Relaxed structures: Sc5Zr3N8

In Sc5Zr3N8, one N atom in 16 (next to 3 Sc and 3 Zr) was replaced by C, O or P. All runs used one cell of 32 atoms, in which the atoms and the lattice relaxed.

Sc5Zr3N8 (R-3m), relaxed in r2SCAN (VASP):
{"group": "R-3m", "cell": {"a": 6.418, "c": 15.713}, "sites": [["N", "6c", 0, 0, 0.2502], ["N", "18h", 0.001, 0.5005, 0.2505], ["Sc", "3a", 0, 0, 0], ["Sc", "3b", 0, 0, 0.5], ["Sc", "9d", 0, 0.5, 0.5], ["Zr", "9e", 0, 0.5, 0]]}

Sc5Zr3N8 (R-3m), relaxed in PBEsol (VASP):
{"group": "R-3m", "cell": {"a": 6.368, "c": 15.585}, "sites": [["N", "6c", 0, 0, 0.25], ["N", "18h", 0.0007, 0.5003, 0.2503], ["Sc", "3a", 0, 0, 0], ["Sc", "3b", 0, 0, 0.5], ["Sc", "9d", 0, 0.5, 0.5], ["Zr", "9e", 0, 0.5, 0]]}

C substituting for N (next to 3 Sc and 3 Zr) in Sc5Zr3N8 (R-3m), 1 in 16, relaxed in r2SCAN (VASP):
{"group": "R3m", "cell": {"a": 6.434, "c": 31.489}, "sites": [["C", "3a", 0, 0, 0.8745], ["N", "3a", 0, 0, 0.1243], ["N", "3a", 0, 0, 0.3749], ["N", "3a", 0, 0, 0.6258], ["N", "9b", 0.0002, 0.5001, 0.1249], ["N", "9b", 0.0012, 0.5006, 0.3747], ["N", "9b", 0.0014, 0.5007, 0.8747], ["N", "9b", 0.1681, 0.3363, 0.9591], ["Sc", "3a", 0, 0, 0.2499], ["Sc", "3a", 0, 0, 0.5], ["Sc", "3a", 0, 0, 0.75], ["Sc", "3a", 0, 0, 0.9999], ["Sc", "9b", 0, 0.5, 0.75], ["Sc", "9b", 0.0006, 0.5003, 0.2499], ["Zr", "9b", 0.0002, 0.5001, 0], ["Zr", "9b", 0.0015, 0.5008, 0.5002]]}

C substituting for N (next to 3 Sc and 3 Zr) in Sc5Zr3N8 (R-3m), 1 in 16, relaxed in PBEsol (VASP):
{"group": "R3m", "cell": {"a": 6.384, "c": 31.231}, "sites": [["C", "3a", 0, 0, 0.8747], ["N", "3a", 0, 0, 0.1242], ["N", "3a", 0, 0, 0.375], ["N", "3a", 0, 0, 0.6256], ["N", "9b", 0.0005, 0.5002, 0.1248], ["N", "9b", 0.0008, 0.5004, 0.3748], ["N", "9b", 0.0009, 0.5005, 0.8748], ["N", "9b", 0.1679, 0.3357, 0.959], ["Sc", "3a", 0, 0, 0.2499], ["Sc", "3a", 0, 0, 0.5], ["Sc", "3a", 0, 0, 0.75], ["Sc", "3a", 0, 0, 0.9999], ["Sc", "9b", 0.001, 0.5005, 0.25], ["Sc", "9b", 0.1667, 0.3334, 0.0833], ["Zr", "9b", 0.0002, 0.5001, 0], ["Zr", "9b", 0.001, 0.5005, 0.5001]]}

O substituting for N (next to 3 Sc and 3 Zr) in Sc5Zr3N8 (R-3m), 1 in 16, relaxed in r2SCAN (VASP):
{"group": "R3m", "cell": {"a": 6.414, "c": 31.425}, "sites": [["N", "3a", 0, 0, 0.3754], ["N", "3a", 0, 0, 0.6251], ["N", "3a", 0, 0, 0.8749], ["N", "9b", 0.0017, 0.5009, 0.8746], ["N", "9b", 0.1669, 0.3339, 0.7084], ["N", "9b", 0.167, 0.3339, 0.4585], ["N", "9b", 0.1672, 0.3345, 0.9586], ["O", "3a", 0, 0, 0.1241], ["Sc", "3a", 0, 0, 0], ["Sc", "3a", 0, 0, 0.2499], ["Sc", "3a", 0, 0, 0.5], ["Sc", "3a", 0, 0, 0.7501], ["Sc", "9b", 0.0005, 0.5002, 0.2501], ["Sc", "9b", 0.169, 0.3381, 0.0827], ["Zr", "9b", 0.0054, 0.5027, 0.5007], ["Zr", "9b", 0.1668, 0.3336, 0.3332]]}

O substituting for N (next to 3 Sc and 3 Zr) in Sc5Zr3N8 (R-3m), 1 in 16, relaxed in PBEsol (VASP):
{"group": "R3m", "cell": {"a": 6.363, "c": 31.172}, "sites": [["N", "3a", 0, 0, 0.3755], ["N", "3a", 0, 0, 0.625], ["N", "3a", 0, 0, 0.8749], ["N", "9b", 0.0013, 0.5006, 0.8748], ["N", "9b", 0.1668, 0.3337, 0.4584], ["N", "9b", 0.167, 0.3341, 0.9585], ["N", "9b", 0.1671, 0.3342, 0.7085], ["O", "3a", 0, 0, 0.1241], ["Sc", "3a", 0, 0, 0], ["Sc", "3a", 0, 0, 0.2499], ["Sc", "3a", 0, 0, 0.5], ["Sc", "3a", 0, 0, 0.75], ["Sc", "9b", 0.0004, 0.5002, 0.2501], ["Sc", "9b", 0.1689, 0.3379, 0.0827], ["Zr", "9b", 0.0049, 0.5024, 0.5006], ["Zr", "9b", 0.1668, 0.3336, 0.3332]]}

P substituting for N (next to 3 Sc and 3 Zr) in Sc5Zr3N8 (R-3m), 1 in 16, relaxed in r2SCAN (VASP):
{"group": "R3m", "cell": {"a": 6.494, "c": 31.79}, "sites": [["N", "3a", 0, 0, 0.1223], ["N", "3a", 0, 0, 0.3748], ["N", "3a", 0, 0, 0.6274], ["N", "9b", 0.001, 0.5005, 0.8744], ["N", "9b", 0.0012, 0.5006, 0.124], ["N", "9b", 0.0014, 0.5007, 0.3745], ["N", "9b", 0.1696, 0.3392, 0.9601], ["P", "3a", 0, 0, 0.8772], ["Sc", "3a", 0, 0, 0.2497], ["Sc", "3a", 0, 0, 0.4999], ["Sc", "3a", 0, 0, 0.7498], ["Sc", "3a", 0, 0, 0.9999], ["Sc", "9b", 0.0189, 0.5095, 0.2525], ["Sc", "9b", 0.1677, 0.3354, 0.0826], ["Zr", "9b", 0.0025, 0.5012, 0.0008], ["Zr", "9b", 0.1729, 0.3457, 0.8308]]}

P substituting for N (next to 3 Sc and 3 Zr) in Sc5Zr3N8 (R-3m), 1 in 16, relaxed in PBEsol (VASP):
{"group": "R3m", "cell": {"a": 6.442, "c": 31.526}, "sites": [["N", "3a", 0, 0, 0.1222], ["N", "3a", 0, 0, 0.375], ["N", "3a", 0, 0, 0.6274], ["N", "9b", 0.0007, 0.5003, 0.8744], ["N", "9b", 0.001, 0.5005, 0.3747], ["N", "9b", 0.0012, 0.5006, 0.124], ["N", "9b", 0.1692, 0.3385, 0.9599], ["P", "3a", 0, 0, 0.8774], ["Sc", "3a", 0, 0, 0.2497], ["Sc", "3a", 0, 0, 0.4999], ["Sc", "3a", 0, 0, 0.7498], ["Sc", "3a", 0, 0, 0.9999], ["Sc", "9b", 0.0196, 0.5098, 0.2526], ["Sc", "9b", 0.1677, 0.3354, 0.0826], ["Zr", "9b", 0.0024, 0.5012, 0.0008], ["Zr", "9b", 0.1729, 0.3459, 0.8307]]}
